Relaxed structures from a DFT study of Pd on Y's site in Y2O3 (Ia-3)

They can include metastable forms and reference structures, such as a clean host or a free molecule. Learned potentials proposed many of the starting structures, and made any amorphous part.

A periodic cell (O48PdY31, charge +1), relaxed in HSE06:
80
Lattice="0 0 -10.6087 0 10.6087 0 10.6087 0 0" pbc="T T T"
Y 7.973 2.26 -10.59
Y 2.636 2.994 -10.563
Y 10.599 5.307 -10.608
O 9.243 9.32 -9.725
O 3.835 1.393 -9.566
O 6.81 3.917 -9.569
O 1.481 6.729 -9.569
O 9.716 1.356 -9.318
O 1.279 9.729 -9.253
O 1.032 3.847 -9.218
O 6.348 6.819 -9.243
O 4.189 9.128 -9.23
O 6.717 1.039 -9.12
O 3.912 4.26 -9.114
O 9.222 6.413 -9.125
Y 0.009 7.984 -8.351
Y 5.318 2.662 -8.301
Y 2.984 0.048 -7.964
Y 7.608 5.32 -7.961
Y 8.342 10.594 -7.981
Y 2.298 5.328 -7.946
Y 0.035 2.646 -7.617
Y 5.279 7.963 -7.614
O 1.381 1.043 -6.762
O 9.236 4.253 -6.817
O 3.91 6.361 -6.786
O 6.684 9.571 -6.82
O 4.248 1.496 -6.687
O 6.349 3.825 -6.689
O 1.03 6.82 -6.693
O 9.559 9.12 -6.728
O 9.119 1.379 -6.408
O 6.778 6.69 -6.36
O 3.782 9.248 -6.356
O 1.484 3.922 -6.35
Y 5.297 0.003 -5.303
Y 2.653 2.31 -5.28
Y 7.951 2.995 -5.321
Y 5.296 5.307 -5.303
Y 10.597 5.306 -5.302
Y 2.637 7.619 -5.289
Y 7.936 8.304 -5.326
Y 10.598 10.608 -5.305
O 9.104 6.69 -4.258
O 6.808 1.367 -4.25
O 3.812 3.923 -4.248
O 1.472 9.235 -4.197
O 1.029 1.488 -3.882
O 9.559 3.788 -3.914
O 4.238 6.789 -3.92
O 6.34 9.116 -3.92
O 3.905 1.04 -3.789
O 6.679 4.249 -3.82
O 1.355 6.359 -3.792
O 9.208 9.569 -3.844
Y 5.308 2.647 -2.991
Y 10.552 7.965 -2.994
Y 8.292 5.284 -2.662
Y 2.25 0.02 -2.623
Y 2.983 5.292 -2.645
Y 7.604 10.564 -2.644
Y 10.582 2.626 -2.256
Y 5.273 7.947 -2.308
O 1.367 4.202 -1.479
O 6.679 6.352 -1.494
O 3.873 9.569 -1.489
O 9.307 0.887 -1.357
O 6.399 1.483 -1.376
O 4.242 3.795 -1.363
O 9.558 6.766 -1.391
O 0.874 9.254 -1.29
O 9.11 3.884 -1.038
O 3.779 6.696 -1.038
O 6.753 9.219 -1.039
O 1.347 1.292 -0.882
Y 5.292 0.003 0
Pd 10.601 0 -0.001
Y 5.296 5.307 0
Y 7.954 7.615 -0.046
Y 2.616 8.354 -0.017

A periodic cell (O48PdY31, net moment 1 μB), relaxed in HSE06:
80
Lattice="0 0 -10.6087 0 10.6087 0 10.6087 0 0" pbc="T T T"
Y 8.011 2.248 -10.593
Y 2.664 3.005 -10.603
O 3.846 1.391 -9.564
O 6.828 3.908 -9.572
O 1.483 6.727 -9.57
O 9.057 9.173 -9.528
O 9.692 1.364 -9.292
O 1.052 3.832 -9.226
O 6.344 6.794 -9.231
O 4.214 9.127 -9.233
O 1.288 9.681 -9.218
O 6.719 1.039 -9.119
O 3.94 4.272 -9.106
O 9.233 6.334 -9.125
Y 5.328 2.656 -8.31
Y 10.583 7.981 -8.345
Y 2.989 0.033 -7.975
Y 2.305 5.328 -7.958
Y 7.617 5.303 -7.96
Y 8.334 10.569 -7.977
Y 0.037 2.632 -7.626
Y 5.296 7.96 -7.614
O 1.396 1.044 -6.783
O 9.246 4.246 -6.81
O 3.924 6.358 -6.788
O 6.686 9.559 -6.797
O 4.265 1.489 -6.695
O 6.361 3.811 -6.684
O 1.04 6.81 -6.692
O 9.578 9.111 -6.676
O 9.136 1.38 -6.387
O 1.5 3.924 -6.359
O 6.794 6.684 -6.354
O 3.797 9.242 -6.359
Y 0.006 0.001 -5.306
Y 5.311 0 -5.305
Y 2.665 2.31 -5.3
Y 7.978 2.991 -5.313
Y 0.006 5.304 -5.305
Y 5.311 5.304 -5.305
Y 2.643 7.618 -5.298
Y 7.956 8.299 -5.31
O 6.825 1.366 -4.25
O 3.827 3.924 -4.257
O 9.121 6.686 -4.251
O 1.483 9.229 -4.223
O 1.043 1.497 -3.933
O 9.58 3.8 -3.918
O 4.259 6.797 -3.927
O 6.356 9.119 -3.916
O 3.936 1.049 -3.813
O 6.698 4.25 -3.822
O 1.375 6.362 -3.801
O 9.226 9.566 -3.828
Y 5.325 2.649 -2.997
Y 10.583 7.976 -2.983
Y 3.004 5.306 -2.65
Y 8.316 5.282 -2.653
Y 2.288 0.039 -2.634
Y 7.632 10.574 -2.635
Y 0.038 2.629 -2.266
Y 5.293 7.952 -2.301
O 1.388 4.274 -1.485
O 6.68 6.337 -1.504
O 3.902 9.57 -1.489
O 9.333 0.93 -1.395
O 6.408 1.482 -1.378
O 4.277 3.814 -1.379
O 9.569 6.776 -1.383
O 0.93 9.246 -1.318
O 1.562 1.434 -1.081
O 9.137 3.881 -1.041
O 3.794 6.701 -1.039
O 6.774 9.217 -1.046
Pd 0.004 0 -0.001
Y 5.312 0.001 0
Y 0.006 5.304 -0.001
Y 5.31 5.304 0
Y 7.957 7.604 -0.007
Y 2.61 8.36 -0.016

A periodic cell (O48PdY31, charge -1, net moment 2 μB), relaxed in HSE06:
80
Lattice="0 0 -10.6087 0 10.6087 0 10.6087 0 0" pbc="T T T"
Y 2.649 2.983 -10.602
Y 2.628 8.331 -10.607
O 3.834 1.384 -9.559
O 6.809 3.916 -9.569
O 1.5 6.679 -9.571
O 9.087 9.199 -9.534
O 9.546 1.524 -9.204
O 1.059 3.822 -9.222
O 6.359 6.794 -9.234
O 4.277 9.124 -9.226
O 6.691 1.035 -9.119
O 3.94 4.261 -9.11
O 9.235 6.335 -9.128
O 1.414 9.532 -9.081
Y 5.322 2.647 -8.307
Y 0.007 7.986 -8.335
Y 2.995 0.004 -7.97
Y 2.312 5.309 -7.959
Y 7.623 5.299 -7.968
Y 8.343 10.607 -7.99
Y 0.017 2.636 -7.623
Y 5.319 7.963 -7.616
O 1.396 1.047 -6.784
O 9.24 4.255 -6.797
O 3.937 6.351 -6.797
O 6.698 9.566 -6.799
O 4.273 1.497 -6.679
O 6.363 3.81 -6.682
O 1.05 6.795 -6.69
O 9.582 9.116 -6.683
O 6.804 6.679 -6.354
O 3.822 9.228 -6.352
O 9.137 1.38 -6.34
O 1.509 3.927 -6.343
Y 2.658 2.298 -5.295
Y 7.976 2.991 -5.301
Y 0.009 5.301 -5.305
Y 5.313 5.301 -5.305
Y 2.652 7.611 -5.309
Y 7.97 8.304 -5.316
Y 0.009 10.606 -5.304
Y 5.314 10.605 -5.305
O 6.806 1.374 -4.258
O 3.824 3.923 -4.256
O 9.118 6.675 -4.265
O 1.491 9.221 -4.269
O 1.046 1.487 -3.927
O 9.578 3.807 -3.92
O 4.264 6.792 -3.927
O 6.355 9.105 -3.931
O 3.93 1.036 -3.81
O 6.691 4.252 -3.814
O 1.387 6.347 -3.813
O 9.231 9.554 -3.825
Y 5.31 2.639 -2.994
Y 0.003 7.966 -2.986
Y 8.316 5.292 -2.65
Y 3.004 5.303 -2.642
Y 2.284 10.604 -2.62
Y 7.633 10.599 -2.64
Y 0.012 2.616 -2.275
Y 5.305 7.955 -2.302
O 9.214 1.069 -1.528
O 1.392 4.266 -1.482
O 6.687 6.341 -1.5
O 3.936 9.567 -1.491
O 6.35 1.477 -1.383
O 4.268 3.808 -1.376
O 9.568 6.78 -1.388
O 1.081 9.078 -1.405
O 1.54 1.402 -1.075
O 6.793 9.218 -1.051
O 9.128 3.922 -1.039
O 3.818 6.685 -1.041
Y 7.999 2.27 -0.003
Y 0.009 5.301 0
Y 5.314 5.301 0
Y 7.978 7.618 -0.007
Pd 0.01 10.605 -0.001
Y 5.314 10.605 0

A periodic cell (O48PdY31, charge -2, net moment 1 μB), relaxed in HSE06:
80
Lattice="0 0 -10.6087 0 10.6087 0 10.6087 0 0" pbc="T T T"
Y 7.976 7.635 -10.604
Y 2.643 8.299 -10.608
O 3.805 1.386 -9.556
O 6.76 3.933 -9.573
O 1.488 6.661 -9.573
O 9.027 9.212 -9.485
O 1.052 3.816 -9.222
O 6.352 6.792 -9.229
O 4.304 9.128 -9.22
O 6.624 1.025 -9.12
O 3.919 4.261 -9.118
O 9.225 6.332 -9.129
O 1.442 9.483 -9.07
O 9.272 1.803 -9.014
Y 5.297 2.645 -8.311
Y 10.598 8.012 -8.344
Y 8.319 0.059 -7.99
Y 2.295 5.309 -7.967
Y 7.612 5.287 -7.971
Y 2.98 10.597 -7.983
Y 10.587 2.667 -7.596
Y 5.322 7.973 -7.613
O 1.382 1.054 -6.799
O 9.218 4.287 -6.762
O 3.933 6.347 -6.808
O 6.692 9.579 -6.79
O 4.257 1.498 -6.678
O 6.345 3.812 -6.681
O 1.035 6.797 -6.702
O 9.569 9.13 -6.681
O 6.799 6.681 -6.356
O 3.827 9.225 -6.355
O 9.129 1.386 -6.26
O 1.507 3.941 -6.333
Y 5.304 0 -5.307
Y 2.641 2.289 -5.293
Y 7.963 3 -5.285
Y -0.001 5.303 -5.306
Y 5.304 5.305 -5.305
Y 2.642 7.608 -5.33
Y 7.965 8.319 -5.318
Y -0.001 10.608 -5.308
O 1.478 9.222 -4.353
O 6.78 1.384 -4.258
O 3.808 3.927 -4.259
O 9.101 6.667 -4.282
O 1.036 1.477 -3.933
O 9.571 3.81 -3.911
O 1.389 6.322 -3.851
O 4.26 6.797 -3.932
O 6.348 9.111 -3.936
O 3.915 1.027 -3.825
O 6.674 4.26 -3.804
O 9.225 9.555 -3.815
Y 5.282 2.634 -3
Y 0.019 7.941 -3.018
Y 7.626 0.009 -2.631
Y 2.996 5.32 -2.643
Y 8.312 5.301 -2.648
Y 2.287 10.55 -2.622
Y 0.01 2.597 -2.27
Y 5.311 7.962 -2.303
O 1.334 8.805 -1.6
O 9.163 1.127 -1.545
O 1.382 4.277 -1.484
O 6.687 6.345 -1.495
O 3.982 9.582 -1.495
O 6.303 1.481 -1.394
O 4.255 3.816 -1.384
O 9.556 6.792 -1.392
O 1.577 1.395 -1.128
O 6.801 9.222 -1.057
O 9.117 3.947 -1.042
O 3.845 6.676 -1.041
Y 5.302 0.001 -0.004
Pd 10.607 0 -0.003
Y 7.963 2.31 -0.005
Y 2.63 2.972 -0.012
Y 5.302 5.305 -0.002
Y 10.607 5.304 -0.002

A periodic cell (O48PdY31, charge -3), relaxed in HSE06:
80
Lattice="0 0 -10.6087 0 10.6087 0 10.6087 0 0" pbc="T T T"
Y 2.639 2.976 -10.582
Y 7.951 7.606 -10.595
Y 2.61 8.321 -10.581
Pd 1.207 0.252 -10.254
O 3.937 1.451 -9.567
O 6.776 3.916 -9.583
O 1.476 6.653 -9.57
O 8.87 9.05 -9.334
O 1.053 3.841 -9.221
O 6.323 6.764 -9.226
O 4.31 9.14 -9.223
O 6.662 1.012 -9.136
O 9.331 1.71 -9.085
O 3.933 4.28 -9.103
O 9.206 6.254 -9.142
O 1.446 9.344 -8.827
Y 5.337 2.639 -8.321
Y 10.525 7.956 -8.298
Y 2.993 0.042 -8.006
Y 8.321 0.023 -8.006
Y 2.287 5.307 -7.969
Y 7.607 5.27 -7.976
Y 0.001 2.613 -7.651
Y 5.32 7.979 -7.617
O 1.397 1.052 -6.765
O 9.223 4.256 -6.784
O 3.926 6.351 -6.807
O 6.679 9.578 -6.778
O 4.268 1.508 -6.677
O 6.357 3.812 -6.672
O 1.021 6.761 -6.688
O 9.565 9.106 -6.628
O 6.793 6.677 -6.358
O 3.829 9.22 -6.351
O 9.137 1.38 -6.28
O 1.505 3.927 -6.343
Y 2.629 2.285 -5.294
Y 7.972 2.986 -5.291
Y 5.296 5.301 -5.31
Y 10.606 5.281 -5.319
Y 2.633 7.608 -5.342
Y 7.954 8.312 -5.311
Y 0 10.601 -5.307
Y 5.288 10.6 -5.312
O 6.755 1.385 -4.284
O 3.805 3.928 -4.26
O 9.089 6.653 -4.289
O 1.479 9.213 -4.338
O 1.027 1.474 -3.951
O 9.564 3.826 -3.929
O 1.383 6.314 -3.858
O 4.253 6.796 -3.937
O 6.329 9.099 -3.947
O 3.904 1.022 -3.827
O 6.667 4.253 -3.813
O 9.215 9.538 -3.81
Y 5.27 2.63 -2.997
Y 0.009 7.933 -3.022
Y 7.612 0.018 -2.659
Y 2.987 5.323 -2.635
Y 8.299 5.296 -2.649
Y 2.281 10.534 -2.605
Y 10.607 2.622 -2.305
Y 5.301 7.961 -2.305
O 9.068 1.261 -1.725
O 1.279 8.804 -1.576
O 1.385 4.319 -1.478
O 6.662 6.325 -1.512
O 3.99 9.565 -1.523
O 6.276 1.471 -1.402
O 4.257 3.83 -1.388
O 9.536 6.794 -1.403
O 1.641 1.522 -1.247
O 6.809 9.212 -1.071
O 9.119 3.971 -1.042
O 3.832 6.684 -1.032
Y 5.306 0 -0.013
Y 8 2.282 -0.041
Y 0.001 5.311 -0.012
Y 5.298 5.295 -0.005

A periodic cell (O48PdY31, charge -1), relaxed in HSE06:
80
Lattice="0 0 -10.6087 0 10.6087 0 10.6087 0 0" pbc="T T T"
Y 8.041 2.231 -10.6
Y 7.934 7.572 -10.592
Pd 0.011 10.606 -10.608
O 3.841 1.39 -9.562
O 6.833 3.891 -9.573
O 1.476 6.722 -9.569
O 9.649 1.347 -9.261
O 8.789 8.977 -9.264
O 1.057 3.814 -9.233
O 6.319 6.756 -9.218
O 4.221 9.124 -9.235
O 1.268 9.631 -9.178
O 6.705 1.036 -9.118
O 3.959 4.282 -9.096
O 9.236 6.251 -9.129
Y 5.328 2.647 -8.313
Y 10.534 7.978 -8.331
Y 2.973 0.017 -7.987
Y 2.297 5.326 -7.969
Y 7.616 5.282 -7.962
Y 8.302 10.564 -7.948
Y 0.026 2.612 -7.637
Y 5.308 7.958 -7.615
O 1.397 1.044 -6.8
O 9.242 4.237 -6.797
O 3.926 6.353 -6.793
O 6.673 9.554 -6.76
O 4.266 1.48 -6.705
O 6.361 3.797 -6.676
O 1.035 6.795 -6.695
O 9.595 9.105 -6.62
O 9.142 1.386 -6.354
O 1.502 3.924 -6.366
O 3.799 9.237 -6.365
O 6.799 6.678 -6.348
Y 2.664 2.306 -5.318
Y 7.989 2.987 -5.296
Y 0.009 5.301 -5.306
Y 5.313 5.3 -5.304
Y 2.639 7.615 -5.312
Y 7.965 8.296 -5.293
Y 0.01 10.606 -5.304
Y 5.313 10.605 -5.305
O 3.827 3.925 -4.261
O 1.485 9.217 -4.256
O 6.828 1.364 -4.245
O 9.126 6.679 -4.243
O 1.036 1.498 -3.987
O 9.594 3.807 -3.915
O 4.268 6.805 -3.935
O 6.362 9.12 -3.904
O 3.954 1.05 -3.848
O 6.702 4.25 -3.817
O 1.384 6.363 -3.814
O 9.231 9.557 -3.809
Y 5.321 2.645 -2.996
Y 10.604 7.989 -2.971
Y 2.325 0.038 -2.662
Y 3.012 5.323 -2.648
Y 8.331 5.274 -2.64
Y 7.655 10.585 -2.623
Y 0.092 2.624 -2.277
Y 5.297 7.954 -2.296
O 1.394 4.348 -1.485
O 6.67 6.321 -1.516
O 3.922 9.567 -1.49
O 9.361 0.966 -1.429
O 6.406 1.477 -1.376
O 4.308 3.846 -1.391
O 9.57 6.788 -1.377
O 1.836 1.621 -1.342
O 0.971 9.259 -1.345
O 9.152 3.879 -1.04
O 3.794 6.71 -1.034
O 6.786 9.212 -1.048
Y 2.692 3.03 -0.019
Y 0.01 5.301 -0.002
Y 5.315 5.301 -0.001
Y 2.583 8.369 -0.012
Y 5.314 10.605 0

A periodic cell (O48PdY31, charge +3, net moment 2 μB), relaxed in HSE06:
80
Lattice="0 0 -10.6087 0 10.6087 0 10.6087 0 0" pbc="T T T"
Y 7.994 2.276 -10.576
Y 2.639 2.984 -10.56
Y 0.003 5.302 -10.601
Y 5.296 5.292 -10.606
Y 5.308 10.6 -10.589
O 9.255 9.422 -9.911
O 3.85 1.384 -9.579
O 6.821 3.918 -9.569
O 1.506 6.72 -9.559
O 9.721 1.347 -9.325
O 6.343 6.79 -9.25
O 1.25 9.707 -9.261
O 1.049 3.842 -9.208
O 4.188 9.128 -9.237
O 6.732 1.041 -9.115
O 3.921 4.24 -9.14
O 9.235 6.477 -9.123
Y 5.322 2.659 -8.3
Y 0.082 7.919 -8.276
Y 2.991 0.035 -7.98
Y 7.627 5.317 -7.967
Y 8.31 0.034 -7.917
Y 2.341 5.309 -7.95
Y 0.045 2.644 -7.63
Y 5.28 7.969 -7.631
O 1.37 1.02 -6.783
O 9.26 4.25 -6.827
O 3.938 6.354 -6.772
O 9.552 9.126 -6.786
O 6.682 9.583 -6.805
O 4.246 1.475 -6.696
O 6.36 3.838 -6.689
O 1.058 6.807 -6.687
O 9.115 1.382 -6.406
O 6.789 6.7 -6.369
O 3.794 9.242 -6.354
O 1.532 3.913 -6.33
Y 2.601 2.219 -5.331
Y 7.959 2.992 -5.325
Y 0 5.29 -5.291
Y 5.377 5.366 -5.33
Y 2.663 7.617 -5.275
Y 7.951 8.3 -5.333
Y 5.31 10.607 -5.312
Y 10.604 10.591 -5.304
O 3.665 3.963 -4.295
O 9.112 6.68 -4.269
O 6.835 1.348 -4.239
O 1.49 9.231 -4.196
O 1.019 1.463 -3.886
O 9.553 3.789 -3.92
O 4.249 6.758 -3.901
O 6.352 9.11 -3.91
O 9.219 9.55 -3.868
O 3.915 1.155 -3.776
O 6.643 4.233 -3.82
O 1.361 6.363 -3.787
Y 10.554 7.954 -2.998
Y 5.412 2.588 -2.919
Y 8.301 5.272 -2.672
Y 7.647 10.542 -2.656
Y 2.255 0.02 -2.628
Y 2.942 5.361 -2.565
Y 10.587 2.649 -2.276
Y 5.282 7.951 -2.308
O 1.368 4.202 -1.459
O 6.676 6.336 -1.502
O 3.896 9.583 -1.503
O 9.345 0.902 -1.372
O 6.44 1.466 -1.368
O 4.232 3.799 -1.435
O 9.561 6.744 -1.399
O 0.869 9.284 -1.305
O 9.118 3.885 -1.04
O 3.786 6.711 -1.023
O 6.819 9.215 -1.004
O 1.333 1.272 -0.853
Y 7.918 7.526 -0.081
Pd 10.605 0.027 -0.04
Y 2.62 8.36 -0.019

A periodic cell (O48PdY31, charge +3), relaxed in DD-RSH-CAM:
80
Lattice="0 0 -10.6087 0 10.6087 0 10.6087 0 0" pbc="T T T"
Pd 10.413 0.196 -10.591
Y 2.638 3.011 -10.561
Y 2.915 8.133 -10.56
O 1.213 9.62 -9.764
O 9.189 9.446 -9.699
O 3.836 1.394 -9.566
O 6.8 3.931 -9.553
O 1.51 6.735 -9.537
O 9.622 1.48 -9.356
O 6.34 6.815 -9.254
O 1.042 3.864 -9.223
O 4.223 9.137 -9.176
O 6.698 1.072 -9.131
O 3.915 4.266 -9.143
O 9.219 6.443 -9.143
Y 5.322 2.694 -8.305
Y 10.572 7.909 -8.346
Y 8.299 0.017 -7.955
Y 7.607 5.325 -7.958
Y 3.123 0.098 -7.893
Y 2.317 5.314 -7.94
Y 0.046 2.666 -7.62
Y 5.312 7.94 -7.581
O 1.399 0.965 -6.833
O 9.241 4.244 -6.837
O 3.908 6.37 -6.769
O 9.587 9.135 -6.751
O 6.699 9.57 -6.8
O 4.272 1.481 -6.683
O 6.365 3.834 -6.7
O 1.032 6.819 -6.708
O 9.164 1.38 -6.402
O 1.485 3.883 -6.367
O 6.789 6.694 -6.362
O 3.806 9.248 -6.325
Y 7.954 8.312 -5.352
Y 0.001 0.001 -5.294
Y 2.661 2.306 -5.286
Y 7.961 2.993 -5.329
Y 0.001 5.271 -5.343
Y 5.306 5.295 -5.314
Y 2.659 7.606 -5.275
Y 5.328 10.598 -5.282
O 6.811 1.363 -4.256
O 3.828 3.893 -4.269
O 9.129 6.678 -4.293
O 1.482 9.214 -4.011
O 1.065 1.483 -3.888
O 9.557 3.803 -3.938
O 4.242 6.761 -3.927
O 6.37 9.115 -3.931
O 3.91 1.035 -3.779
O 6.692 4.248 -3.834
O 1.365 6.319 -3.839
O 9.228 9.546 -3.84
Y 10.507 7.837 -3.105
Y 5.33 2.654 -3.006
Y 3.004 5.249 -2.68
Y 8.29 5.275 -2.678
Y 7.593 10.56 -2.664
Y 2.343 0.075 -2.625
Y 5.317 7.925 -2.355
Y 10.581 2.675 -2.286
O 1.374 4.213 -1.482
O 6.721 6.365 -1.498
O 3.861 9.501 -1.46
O 6.378 1.47 -1.394
O 4.241 3.771 -1.385
O 9.593 6.81 -1.406
O 9.229 0.958 -1.334
O 9.116 3.917 -1.062
O 3.876 6.621 -1.082
O 6.743 9.219 -1.066
O 1.232 1.319 -0.901
O 0.982 9.258 -0.538
Y 7.935 7.635 -0.06
Y 5.319 0.022 -0.009
Y 7.899 2.33 -0.008
Y 0.003 5.306 -0.015
Y 5.346 5.261 -0.027

A periodic cell (O48PdY31, charge +2, net moment 1 μB), relaxed in DD-RSH-CAM:
80
Lattice="0 0 -10.6087 0 10.6087 0 10.6087 0 0" pbc="T T T"
Y 2.65 2.991 -10.557
Y 5.285 5.316 -10.606
Y 10.594 5.302 -10.605
O 9.265 9.397 -9.698
O 3.865 1.392 -9.56
O 6.791 3.917 -9.577
O 1.472 6.725 -9.564
O 9.919 1.383 -9.424
O 1.3 9.732 -9.312
O 0.997 3.807 -9.202
O 6.352 6.814 -9.238
O 4.191 9.134 -9.229
O 6.78 1.054 -9.141
O 3.893 4.251 -9.116
O 9.219 6.436 -9.135
Y 0.007 7.991 -8.357
Y 5.32 2.671 -8.3
Y 2.995 0.053 -7.961
Y 7.605 5.332 -7.959
Y 2.296 5.343 -7.942
Y 8.246 10.526 -7.9
Y 5.261 7.942 -7.613
Y 0.079 2.716 -7.504
O 9.235 4.273 -6.781
O 3.898 6.359 -6.781
O 6.675 9.552 -6.802
O 1.392 1.052 -6.747
O 4.254 1.484 -6.69
O 6.357 3.836 -6.698
O 1.031 6.824 -6.696
O 9.534 9.11 -6.723
O 9.118 1.377 -6.491
O 6.761 6.692 -6.361
O 3.788 9.239 -6.359
O 1.486 3.937 -6.326
Y 2.668 2.301 -5.269
Y 7.94 3.001 -5.319
Y 5.29 5.304 -5.303
Y 10.595 5.332 -5.28
Y 2.635 7.614 -5.285
Y 7.929 8.277 -5.301
Y 5.28 10.603 -5.287
Y 10.604 10.594 -5.308
O 6.802 1.363 -4.257
O 3.821 3.914 -4.241
O 9.106 6.692 -4.234
O 1.454 9.226 -4.195
O 1.031 1.475 -3.886
O 9.553 3.794 -3.909
O 4.233 6.776 -3.915
O 6.345 9.117 -3.915
O 9.204 9.561 -3.857
O 3.903 1.041 -3.799
O 6.684 4.244 -3.832
O 1.353 6.367 -3.787
Y 5.302 2.657 -3.004
Y 10.543 7.958 -2.991
Y 8.288 5.278 -2.655
Y 7.611 10.554 -2.656
Y 2.259 0.01 -2.649
Y 2.98 5.285 -2.643
Y 10.588 2.626 -2.269
Y 5.274 7.939 -2.307
O 1.371 4.18 -1.459
O 6.684 6.357 -1.478
O 3.865 9.561 -1.482
O 6.392 1.478 -1.395
O 4.242 3.799 -1.364
O 9.553 6.753 -1.385
O 9.331 0.884 -1.339
O 0.85 9.267 -1.284
O 9.113 3.865 -1.038
O 3.787 6.693 -1.047
O 6.75 9.22 -1.048
O 1.362 1.251 -0.908
Y 7.883 2.293 -0.053
Pd 0.053 10.585 -0.057
Y 7.952 7.623 -0.048
Y 2.635 8.341 -0.013
Y 5.289 10.594 -0.006

A periodic cell (O48PdY31, charge +1), relaxed in DD-RSH-CAM:
80
Lattice="0 0 -10.6087 0 10.6087 0 10.6087 0 0" pbc="T T T"
Y 7.977 2.25 -10.589
Y 2.635 2.995 -10.559
Y 5.294 5.306 -10.608
O 9.263 9.325 -9.735
O 3.845 1.397 -9.562
O 6.803 3.913 -9.563
O 1.472 6.738 -9.569
O 9.726 1.338 -9.323
O 1.274 9.738 -9.274
O 1.037 3.857 -9.213
O 6.35 6.812 -9.241
O 4.181 9.14 -9.227
O 6.726 1.04 -9.126
O 3.907 4.255 -9.12
O 9.218 6.419 -9.137
Y 0.008 7.988 -8.36
Y 5.321 2.664 -8.304
Y 2.984 0.051 -7.963
Y 7.605 5.322 -7.961
Y 8.351 10.593 -7.985
Y 2.294 5.332 -7.946
Y 0.039 2.647 -7.614
Y 5.277 7.963 -7.614
O 1.385 1.048 -6.753
O 9.232 4.251 -6.809
O 3.905 6.365 -6.777
O 6.688 9.564 -6.814
O 4.244 1.49 -6.691
O 6.353 3.832 -6.693
O 1.036 6.815 -6.697
O 9.56 9.128 -6.735
O 9.128 1.383 -6.416
O 1.479 3.919 -6.354
O 6.769 6.696 -6.363
O 3.789 9.243 -6.359
Y 5.295 0.002 -5.304
Y 10.6 0.001 -5.304
Y 2.652 2.306 -5.278
Y 7.952 2.996 -5.321
Y 5.295 5.306 -5.304
Y 10.6 5.306 -5.303
Y 2.637 7.616 -5.287
Y 7.936 8.307 -5.329
O 9.111 6.693 -4.254
O 6.8 1.369 -4.248
O 3.821 3.916 -4.245
O 1.462 9.229 -4.19
O 1.029 1.484 -3.872
O 9.553 3.796 -3.91
O 4.235 6.78 -3.914
O 6.345 9.122 -3.917
O 9.204 9.565 -3.855
O 3.901 1.047 -3.795
O 6.684 4.246 -3.829
O 1.358 6.362 -3.798
Y 5.311 2.648 -2.993
Y 10.549 7.966 -2.994
Y 8.295 5.281 -2.662
Y 2.239 0.021 -2.622
Y 2.985 5.288 -2.647
Y 7.605 10.561 -2.644
Y 5.269 7.948 -2.304
Y 10.581 2.624 -2.248
O 1.371 4.193 -1.47
O 6.682 6.356 -1.487
O 3.863 9.571 -1.482
O 6.408 1.473 -1.38
O 4.239 3.801 -1.366
O 9.553 6.755 -1.394
O 9.314 0.876 -1.337
O 0.863 9.275 -1.284
O 9.116 3.874 -1.039
O 3.785 6.7 -1.045
O 6.744 9.216 -1.045
O 1.326 1.286 -0.872
Y 5.294 0.002 0
Pd 10.598 0.001 0.001
Y 10.598 5.305 0.001
Y 7.955 7.616 -0.049
Y 2.613 8.362 -0.017

A periodic cell (O48PdY31, net moment 1 μB), relaxed in DD-RSH-CAM:
80
Lattice="0 0 -10.6087 0 10.6087 0 10.6087 0 0" pbc="T T T"
Y 8.015 2.243 -10.595
Y 2.665 3.007 -10.607
O 3.854 1.394 -9.561
O 6.821 3.902 -9.569
O 1.473 6.733 -9.566
O 9.064 9.169 -9.529
O 9.696 1.35 -9.296
O 1.056 3.839 -9.223
O 6.346 6.785 -9.227
O 4.209 9.136 -9.229
O 1.283 9.685 -9.231
O 6.726 1.042 -9.129
O 3.936 4.268 -9.115
O 9.229 6.334 -9.134
Y 5.328 2.656 -8.314
Y 10.577 7.981 -8.348
Y 2.992 0.035 -7.974
Y 2.302 5.328 -7.958
Y 7.614 5.302 -7.959
Y 8.339 10.564 -7.982
Y 0.039 2.632 -7.623
Y 5.296 7.96 -7.611
O 1.4 1.046 -6.776
O 9.243 4.243 -6.801
O 3.92 6.362 -6.78
O 6.69 9.557 -6.79
O 4.263 1.482 -6.698
O 6.365 3.818 -6.688
O 1.043 6.802 -6.695
O 9.575 9.12 -6.679
O 9.144 1.382 -6.394
O 1.493 3.92 -6.362
O 6.786 6.688 -6.357
O 3.805 9.239 -6.362
Y 0.006 0.001 -5.306
Y 5.311 0 -5.305
Y 2.665 2.307 -5.3
Y 7.978 2.994 -5.313
Y 0.006 5.304 -5.305
Y 5.311 5.304 -5.305
Y 2.642 7.616 -5.297
Y 7.956 8.302 -5.31
O 3.835 3.921 -4.254
O 6.817 1.37 -4.248
O 9.129 6.689 -4.248
O 1.475 9.227 -4.216
O 1.047 1.488 -3.93
O 9.577 3.807 -3.915
O 4.256 6.79 -3.923
O 6.358 9.126 -3.913
O 3.932 1.052 -3.82
O 6.702 4.247 -3.829
O 1.379 6.366 -3.809
O 9.222 9.563 -3.835
Y 5.325 2.649 -3
Y 10.581 7.977 -2.986
Y 3.007 5.306 -2.65
Y 8.319 5.282 -2.652
Y 2.284 0.044 -2.629
Y 7.629 10.572 -2.636
Y 0.044 2.628 -2.263
Y 5.292 7.952 -2.298
O 1.392 4.274 -1.476
O 6.684 6.34 -1.494
O 3.896 9.567 -1.479
O 9.338 0.926 -1.383
O 6.413 1.472 -1.382
O 4.275 3.824 -1.384
O 9.565 6.769 -1.386
O 0.926 9.26 -1.314
O 1.555 1.438 -1.079
O 9.147 3.875 -1.044
O 3.8 6.706 -1.041
O 6.766 9.214 -1.049
Pd 0.004 -0.001 -0.002
Y 5.312 0.001 0
Y 0.006 5.304 -0.001
Y 5.31 5.304 0
Y 7.957 7.602 -0.004
Y 2.606 8.365 -0.014
